Relaxed structures: Hf2TiC3

One point defect at a time was put into Hf2TiC3: Ti vacancy; Ti-on-Hf antisite. The perfect cell has 24 atoms. Its lattice was held, and the atoms relaxed.

A neutral Ti-on-Hf antisite in Hf2TiC3 (P-3m1), 24-atom cell, relaxed in r2SCAN (VASP):
{"group": "P3m1", "cell": {"a": 6.433, "c": 7.843}, "sites": [["C", "1a", 0, 0, 0.3432], ["C", "1b", "1/3", "2/3", 0.9991], ["C", "1c", "2/3", "1/3", 0.6575], ["C", "3d", 0.0006, 0.5003, 0.343], ["C", "3d", 0.1635, 0.327, 0.6598], ["C", "3d", 0.3288, 0.1644, 0.9972], ["Hf", "1c", "2/3", "1/3", 0.1717], ["Hf", "3d", 0.1662, 0.3324, 0.1707], ["Hf", "3d", 0.5, 0.0001, 0.8276], ["Ti", "1a", 0, 0, 0.8285], ["Ti", "1b", "1/3", "2/3", 0.4995], ["Ti", "3d", 0.3308, 0.1654, 0.5018]]}

A neutral Ti-on-Hf antisite in Hf2TiC3 (P-3m1), 24-atom cell, relaxed in PBE (GPAW):
{"group": "P3m1", "cell": {"a": 6.458, "c": 7.873}, "sites": [["C", "1a", 0, 0, 0.3445], ["C", "1b", "1/3", "2/3", 0.9991], ["C", "1c", "2/3", "1/3", 0.6562], ["C", "3d", 0.0007, 0.5003, 0.3443], ["C", "3d", 0.1631, 0.3263, 0.659], ["C", "3d", 0.3281, 0.1641, 0.9968], ["Hf", "1c", "2/3", "1/3", 0.1717], ["Hf", "3d", 0.1662, 0.3324, 0.171], ["Hf", "3d", 0.5, 0.0001, 0.8272], ["Ti", "1a", 0, 0, 0.8282], ["Ti", "1b", "1/3", "2/3", 0.4996], ["Ti", "3d", 0.3307, 0.1654, 0.5019]]}
